Relaxed structures: Cu2ZnSiTe4

In Cu2ZnSiTe4, a fraction x of the Te atoms was replaced by Se. Every composition used one cell of 16 atoms with 8 of these sites, and the atoms and the lattice relaxed.

Cu2ZnSiTe4 (P1), relaxed in HSE06 (VASP):
16
Lattice="-3.0074 -3.0081 -5.968 -3.0061 -3.006 5.9662 -6.0144 6.015 0.0004" pbc="T T T"
Cu -6.013 -3.029 -2.939
Te -4.418 -1.574 -1.522
Te -7.548 1.602 -1.491
Cu -6.009 -5.96 -0.01
Zn -6.014 -0.066 0.007
Si -3.049 -3.026 0.065
Te -4.494 -4.483 1.507
Te -7.581 -1.585 1.539
Te -1.566 -1.487 1.45
Te -4.4 1.547 1.486
Cu -9.012 0.027 2.934
Cu -5.978 -2.998 2.985
Zn -6.067 3.003 2.977
Te -4.548 -1.471 4.464
Te -7.54 1.448 4.502
Si -5.969 0.02 5.901

Cu4Zn2Si2Te7Se (P1), relaxed in PBEsol (VASP):
16
Lattice="-2.9574 -2.9384 -5.8315 -2.9413 -2.9596 5.8341 -5.9032 5.9025 -0.0189" pbc="T T T"
Cu -5.901 -2.952 -2.909
Zn -8.842 0.086 -2.856
Cu -6.008 2.904 -2.873
Te -4.341 -1.524 -1.528
Se -7.413 1.565 -1.441
Cu -5.878 -5.866 -0.017
Zn -5.962 0.009 -0.045
Si -8.828 2.868 0.001
Te -1.485 -1.436 1.422
Te -7.44 -1.5 1.537
Te -10.324 1.451 1.476
Te -4.348 1.511 1.466
Cu -5.87 -2.934 2.881
Te -4.401 -1.495 4.323
Te -7.419 1.423 4.347
Si -5.837 0.007 5.754

Cu4Zn2Si2Te7Se (P1), relaxed in r2SCAN (VASP):
16
Lattice="-2.9805 -2.9609 -5.8809 -2.9608 -2.9791 5.8802 -5.9311 5.9298 -0.0192" pbc="T T T"
Cu -5.939 -2.98 -2.931
Zn -8.9 0.081 -2.886
Cu -6.033 2.915 -2.897
Te -4.362 -1.55 -1.528
Se -7.472 1.568 -1.441
Cu -5.925 -5.901 -0.024
Zn -5.995 -0.001 -0.032
Si -8.876 2.871 -0.001
Te -1.505 -1.461 1.42
Te -7.491 -1.532 1.531
Te -10.367 1.455 1.468
Te -4.366 1.527 1.47
Cu -5.902 -2.965 2.905
Te -4.447 -1.493 4.363
Te -7.447 1.422 4.384
Si -5.874 0.005 5.798

Cu2ZnSiTe2Se2 (P1), relaxed in r2SCAN (VASP):
16
Lattice="-2.9185 -2.8859 -5.7474 -2.8349 -2.8882 5.7061 -5.7537 5.7744 -0.0436" pbc="T T T"
Zn -8.548 0.017 -2.935
Cu -5.92 2.927 -2.942
Te -4.234 -1.521 -1.537
Se -7.238 1.526 -1.444
Cu -5.741 -5.618 -0.04
Zn -5.751 0.041 -0.044
Si -8.674 2.743 0
Se -4.208 1.484 1.346
Se -4.278 -4.305 1.375
Te -1.496 -1.421 1.407
Te -7.242 -1.529 1.465
Cu -5.541 -2.864 2.825
Cu -3.025 0.004 2.881
Te -7.181 1.386 4.245
Se -4.317 -1.419 4.3
Si -5.659 -0.113 5.62

Cu4Zn2Si2TeSe7 (P1), relaxed in PBEsol (VASP):
16
Lattice="-2.7883 -2.7688 -5.524 -2.767 -2.7899 5.5238 -5.5842 5.5876 -0.0214" pbc="T T T"
Te -4.092 -1.431 -1.487
Se -6.983 1.5 -1.381
Cu -5.547 -5.532 0.026
Zn -5.622 0.004 0.023
Si -8.35 2.729 0.077
Se -7.052 -1.434 1.401
Se -1.435 -1.42 1.351
Se -9.701 1.425 1.376
Se -4.105 1.468 1.354
Cu -5.442 -2.656 2.65
Cu -2.883 -0.092 2.7
Cu -8.339 0.054 2.739
Zn -5.617 2.798 2.779
Se -4.196 -1.367 4.192
Se -6.96 1.337 4.189
Si -5.516 0.017 5.458

Cu4Zn2Si2TeSe7 (P1), relaxed in r2SCAN (VASP):
16
Lattice="-2.8049 -2.7862 -5.5561 -2.7836 -2.8048 5.5548 -5.6165 5.619 -0.0201" pbc="T T T"
Te -4.112 -1.45 -1.479
Se -7.034 1.507 -1.37
Cu -5.581 -5.553 0.018
Zn -5.651 -0.003 0.029
Si -8.395 2.744 0.08
Se -4.124 1.491 1.35
Se -7.106 -1.452 1.39
Se -1.451 -1.449 1.352
Se -9.738 1.447 1.372
Cu -5.484 -2.681 2.664
Cu -2.898 -0.093 2.719
Cu -8.389 0.051 2.762
Zn -5.642 2.819 2.793
Se -4.248 -1.356 4.222
Se -6.977 1.34 4.215
Si -5.553 0.021 5.488

Cu2ZnSiSe4 (P1), relaxed in HSE06 (VASP):
16
Lattice="-2.7891 -2.7895 -5.54 -2.7855 -2.7859 5.5363 -5.5781 5.5789 0" pbc="T T T"
Cu -5.579 -2.805 -2.73
Se -4.063 -1.487 -1.362
Se -7.03 1.501 -1.348
Cu -5.575 -5.523 -0.011
Zn -5.568 -0.064 0.004
Si -2.825 -2.809 0.064
Se -1.478 -1.429 1.321
Se -4.07 1.475 1.341
Se -4.125 -4.12 1.357
Se -7.06 -1.494 1.37
Cu -8.353 0.027 2.723
Cu -5.543 -2.776 2.762
Zn -5.625 2.791 2.768
Se -4.261 -1.324 4.185
Se -6.943 1.318 4.205
Si -5.535 0.021 5.471

Cu2ZnSiSe4 (P1), relaxed in PBEsol (VASP):
16
Lattice="-2.7599 -2.7597 -5.4731 -2.7571 -2.757 5.4703 -5.5178 5.5176 0" pbc="T T T"
Cu -5.52 -2.775 -2.695
Se -4.042 -1.449 -1.387
Se -6.928 1.475 -1.359
Cu -5.515 -5.476 -0.004
Zn -5.512 -0.059 0.003
Si -2.802 -2.777 0.064
Se -1.446 -1.369 1.319
Se -4.119 -4.106 1.366
Se -6.964 -1.46 1.392
Se -4.033 1.426 1.351
Cu -5.485 -2.744 2.734
Cu -8.268 0.026 2.692
Zn -5.565 2.759 2.732
Se -4.176 -1.348 4.11
Se -6.911 1.322 4.141
Si -5.47 0.016 5.404

Cu2ZnSiSe4 (P1), relaxed in r2SCAN (VASP):
16
Lattice="-2.7736 -2.7738 -5.5052 -2.7717 -2.7713 5.503 -5.5463 5.546 0.0003" pbc="T T T"
Cu -5.547 -2.794 -2.709
Se -4.054 -1.466 -1.377
Se -6.979 1.483 -1.357
Cu -5.541 -5.502 0.001
Zn -5.54 -0.062 -0.002
Si -2.814 -2.791 0.062
Se -1.461 -1.399 1.32
Se -4.051 1.444 1.346
Se -4.123 -4.108 1.363
Se -7.009 -1.471 1.384
Cu -8.317 0.026 2.711
Zn -5.594 2.769 2.742
Cu -5.512 -2.756 2.753
Se -4.214 -1.337 4.152
Se -6.926 1.321 4.171
Si -5.501 0.019 5.44
